Relaxed structures: Nb3WSi8

One point defect at a time was put into Nb3WSi8: Si vacancy (site 1 of 3); Nb vacancy (site 1 of 2); Nb vacancy (site 2 of 2). The perfect cell has 36 atoms. Its lattice was held, and the atoms relaxed.

A neutral Nb vacancy (site 2 of 2) in Nb3WSi8 (Immm), 36-atom cell, relaxed in PBE:
{"group": "Immm", "cell": {"a": 8.146, "b": 9.25, "c": 13.869}, "sites": [["Nb", "4h", 0, 0.2496, 0.5], ["Nb", "4j", 0, 0.5, 0.332], ["Nb", "8l", 0, 0.2491, 0.1662], ["Si", "4e", 0.1685, 0.5, 0.5], ["Si", "4f", 0.1598, 0, 0.5], ["Si", "8m", 0.1665, 0.5, 0.1615], ["Si", "8m", 0.1669, 0, 0.1677], ["Si", "8n", 0.1653, 0.254, 0], ["Si", "16o", 0.168, 0.2487, 0.332], ["W", "2a", 0, 0, 0], ["W", "4i", 0, 0, 0.335]]}
